Relaxed structures: KNa3In2Al2

A uniaxial stress strained KNa3In2Al2 along [110]. Positive strain is tensile. Indices refer to the conventional cell of the ordered crystal (P-4m2). On the cubic axes of the simpler crystal in which K and Na aren't told apart, [110] is of the type <100>. The atoms and the rest of the lattice relaxed, so that the only stress is the imposed one.

KNa3In2Al2 (P-4m2), -0.5% uniaxial strain along [110], relaxed in PBEsol (VASP):
{"group": "C222", "cell": {"a": 7.226, "b": 7.272, "c": 7.297}, "sites": [["Al", "4k", 0.25, 0.25, 0.2399], ["In", "2a", 0, 0, 0], ["In", "2c", 0, 0.5, 0.5], ["K", "2d", 0, 0, 0.5], ["Na", "2b", 0, 0.5, 0], ["Na", "4k", 0.25, 0.25, 0.7577]]}

KNa3In2Al2 (P-4m2), +0.5% uniaxial strain along [110], relaxed in PBEsol (VASP):
{"group": "C222", "cell": {"a": 7.253, "b": 7.299, "c": 7.276}, "sites": [["Al", "4k", 0.25, 0.25, 0.76], ["In", "2a", 0, 0, 0], ["In", "2c", 0, 0.5, 0.5], ["K", "2d", 0, 0, 0.5], ["Na", "2b", 0, 0.5, 0], ["Na", "4k", 0.25, 0.25, 0.2423]]}

KNa3In2Al2 (P-4m2), +1% uniaxial strain along [110], relaxed in PBEsol (VASP):
{"group": "C222", "cell": {"a": 7.244, "b": 7.335, "c": 7.266}, "sites": [["Al", "4k", 0.25, 0.25, 0.7599], ["In", "2a", 0, 0, 0], ["In", "2c", 0, 0.5, 0.5], ["K", "2d", 0, 0, 0.5], ["Na", "2b", 0, 0.5, 0], ["Na", "4k", 0.25, 0.25, 0.2423]]}

KNa3In2Al2 (P-4m2), +1% uniaxial strain along [110], other dimensions held, relaxed in PBEsol (VASP):
{"group": "C222", "cell": {"a": 7.262, "b": 7.335, "c": 7.287}, "sites": [["Al", "4k", 0.25, 0.25, 0.7601], ["In", "2a", 0, 0, 0], ["In", "2c", 0, 0.5, 0.5], ["K", "2d", 0, 0, 0.5], ["Na", "2b", 0, 0.5, 0], ["Na", "4k", 0.25, 0.25, 0.2421]]}
